Relaxed structures: AgNCO

The amount of Cu in AgNCO was varied, by putting it in place of one Ag atom in cells of 32 and 16 atoms. In each cell the atoms and the lattice relaxed.

AgNCO (Cmcm), relaxed in HSE06+D3 (VASP):
{"group": "Cmcm", "cell": {"a": 4.018, "b": 10.817, "c": 5.857}, "sites": [["Ag", "4a", 0, 0, 0], ["C", "4c", 0, 0.1462, 0.75], ["N", "4c", 0, 0.2544, 0.75], ["O", "4c", 0, 0.3682, 0.75]]}

Cu substituting for Ag in AgNCO (Cmcm), 12.5% Cu, relaxed in HSE06+D3 (VASP):
32
Lattice="5.9961 -5.3685 -0.0106 2.0049 5.3849 5.8119 -2.0018 -5.3602 5.7869" pbc="T T T"
Cu 0 0 0
N 1.984 -2.601 1.443
O 1.988 -1.369 1.469
Ag -0.005 -0.036 2.821
Ag 1.997 -5.364 2.888
Ag 4 0.008 2.901
O 1.943 1.532 4.219
O 0.002 -3.98 4.312
O 4.031 -3.973 4.26
N 0.002 -2.748 4.339
N 4.007 -2.743 4.316
C 2.015 -6.959 4.359
C 0.003 -1.578 4.366
C 3.982 -1.575 4.369
N 1.97 2.745 4.419
C 1.996 3.899 4.62
Ag 1.983 -5.362 5.79
Ag 0.002 0.012 5.799
Ag 4.016 0.019 5.798
C 4.003 -9.242 6.968
N 4.029 -8.088 7.169
C 2.017 -3.769 7.219
C 5.996 -3.766 7.222
N 5.997 -2.596 7.249
C 3.984 1.615 7.229
N 1.992 -2.601 7.272
O 1.968 -1.371 7.328
O 5.997 -1.364 7.276
O 4.057 -6.876 7.369
Ag 6.005 -5.308 8.767
O 4.011 -3.975 10.12
N 4.016 -2.743 10.145

Cu substituting for Ag in AgNCO (Cmcm), 12.5% Cu, relaxed in rVV10 (our DFT code):
32
Lattice="5.6804 -5.4656 -0.0262 1.8856 5.484 5.8712 -1.8906 -5.4343 5.826" pbc="T T T"
Cu 0 0 0
N 1.877 -2.661 1.431
O 1.932 -1.416 1.437
Ag -0.002 -0.058 2.811
Ag 1.895 -5.45 2.9
Ag 3.783 0.009 2.922
O 1.81 1.609 4.233
O 3.869 -3.991 4.257
N 3.783 -2.75 4.338
C 1.975 -7.054 4.375
O 0.048 -4.003 4.385
N 0.027 -2.757 4.388
C 0.004 -1.57 4.392
C 3.692 -1.57 4.412
N 1.843 2.831 4.469
C 1.875 3.997 4.696
Ag 2.069 -5.456 5.827
Ag -0.003 0.025 5.849
Ag 3.606 0.04 5.844
C 3.8 -9.412 6.975
N 3.832 -8.247 7.202
C 1.983 -3.845 7.258
C 5.671 -3.845 7.279
N 1.892 -2.666 7.333
N 5.648 -2.658 7.283
O 5.627 -1.412 7.286
C 3.7 1.638 7.296
O 3.866 -7.025 7.438
O 1.806 -1.425 7.414
Ag 5.678 -5.358 8.86
O 3.743 -4 10.234
N 3.799 -2.754 10.24

Cu substituting for Ag in AgNCO (Cmcm), 12.5% Cu, relaxed in r2SCAN+D3(BJ) (our DFT code):
32
Lattice="5.6131 -5.3981 -0.0362 1.8658 5.4302 5.762 -1.8733 -5.3613 5.7" pbc="T T T"
Cu 0 0 0
N 1.849 -2.598 1.397
O 1.905 -1.369 1.404
Ag 1.87 -5.38 2.832
Ag 0.003 -0.049 2.765
Ag 3.739 0.016 2.863
O 1.79 1.583 4.147
O 3.821 -3.95 4.158
N 3.735 -2.725 4.247
C 1.954 -6.988 4.276
O 0.036 -3.977 4.289
N 0.021 -2.747 4.3
C 0.003 -1.571 4.312
C 3.643 -1.557 4.332
N 1.822 2.789 4.383
C 1.854 3.942 4.616
Ag 2.051 -5.389 5.699
Ag -0.004 0.034 5.731
Ag 3.554 0.06 5.727
C 3.751 -9.271 6.809
N 3.784 -8.118 7.042
C 1.962 -3.772 7.094
C 5.603 -3.758 7.113
N 5.585 -2.582 7.126
O 5.57 -1.352 7.136
C 3.652 1.659 7.15
N 1.871 -2.604 7.179
O 3.816 -6.912 7.279
O 1.784 -1.38 7.268
Ag 5.603 -5.28 8.661
O 3.701 -3.961 10.022
N 3.757 -2.732 10.029

Cu substituting for Ag in AgNCO (Cmcm), 25% Cu, relaxed in HSE06+D3 (VASP):
16
Lattice="1.9928 -5.3428 -0.0021 3.9973 0.0058 5.748 -3.9631 0.0098 5.7245" pbc="T T T"
Cu 0 0 0
C 2.012 -3.844 1.158
Ag 0.012 -0.041 2.777
O 0.06 -3.994 4.192
O 3.931 -3.858 4.186
N 0.045 -2.762 4.257
C 0.031 -1.594 4.319
N 3.956 -2.646 4.386
Ag 0.017 0.008 5.736
N -1.929 -2.681 7.084
C 1.996 -3.733 7.151
N 1.982 -2.565 7.214
O -1.904 -1.469 7.284
O 1.967 -1.333 7.278
Ag 2.014 -5.287 8.693
C 0.015 -1.483 10.312

Cu substituting for Ag in AgNCO (Cmcm), 25% Cu, relaxed in rVV10 (our DFT code):
16
Lattice="1.9354 -5.3889 -0.0014 3.916 0.0177 5.7479 -3.871 0.0012 5.7163" pbc="T T T"
Cu 0 0 0
C 1.961 -3.874 1.122
Ag 0.023 -0.056 2.746
O 0.081 -4.04 4.186
O 3.797 -3.886 4.185
N 0.058 -2.792 4.246
C 0.035 -1.608 4.304
N 3.845 -2.663 4.406
Ag 0.022 0.009 5.732
N -1.865 -2.706 7.057
C 1.945 -3.762 7.159
N 1.923 -2.578 7.217
O -1.816 -1.484 7.277
O 1.9 -1.33 7.276
Ag 1.958 -5.314 8.717
C 0.019 -1.496 10.34

Cu substituting for Ag in AgNCO (Cmcm), 25% Cu, relaxed in r2SCAN+D3(BJ) (our DFT code):
16
Lattice="1.9107 -5.334 -0.009 3.8587 0.0231 5.6445 -3.81 0.0134 5.6104" pbc="T T T"
Cu 0 0 0
C 1.934 -3.823 1.089
Ag 0.034 -0.045 2.703
O 0.076 -4.007 4.103
O 3.75 -3.85 4.107
N 0.058 -2.776 4.166
C 0.04 -1.602 4.23
N 3.794 -2.643 4.324
Ag 0.024 0.018 5.627
N -1.835 -2.654 6.922
C 1.919 -3.695 7.016
N 1.901 -2.522 7.08
O -1.791 -1.447 7.139
O 1.883 -1.29 7.143
Ag 1.925 -5.252 8.543
C 0.025 -1.475 10.156
